Cs2IBr (Pmmm)

Cs2IBr was built from CsCl (Pm-3m) by replacing Cl by I, then making a 3 + 3 superlattice of I and Br (110) planes.

Structure relaxed by PBEsol in the program GPAW. Relaxed separately: the machine-learned potential PET-OMat-S.

Computing times, on virtual CPUs of a shared server
Method | k-points | One run
PBEsol (GPAW) | 6×4×2 | 3.3 min on 2 CPUs
PET-OMat-S | n/a | under 1 s on 1 CPU
One run is the wall time to compute the 12-atom cell from scratch, at fixed geometry with those k-points, plus any analysis of its bands, orbitals and charges, which differs between methods.

Spin-orbit coupling is left out of the properties listed below, though the crystal holds I. The formation energy's elemental references include the Br2 molecule and the I2 molecule.

Property | Method and value
Band gap (eV) | PBEsol gives 3.67
Formation energy (eV/atom) | PBEsol gives −1.807, PET-OMat-S gives −1.754
Volume per atom (Å³) | PBEsol gives 42.29, PET-OMat-S gives 46.89
Bulk modulus (GPa) | PET-OMat-S gives 11
Harmonic-mean electron mass (m_e) | PBEsol gives 0.297
Harmonic-mean hole mass (m_e) | PBEsol gives 0.97

In PBEsol the gap is direct in this ordered cell; the valence edge is mainly I p; the conduction edge is mainly Cs s, Br s and I s.

At 0 K, PBEsol finds no imaginary vibration at the zone centre.

data_Cs2IBr
_symmetry_space_group_name_H-M 'Pmmm'
_symmetry_Int_Tables_number 47
_cell_length_a 4.389
_cell_length_b 6.244
_cell_length_c 18.518
_cell_angle_alpha 90
_cell_angle_beta 90
_cell_angle_gamma 90
loop_
_atom_site_label
_atom_site_fract_x
_atom_site_fract_y
_atom_site_fract_z
Br1 0.5 0.5 0.1593
I1 0.5 0.5 0.5
Br2 0.5 0 0
I2 0.5 0 0.3267
Cs1 0 0 0.1564
Cs2 0 0 0.5
Cs3 0 0.5 0
Cs4 0 0.5 0.3225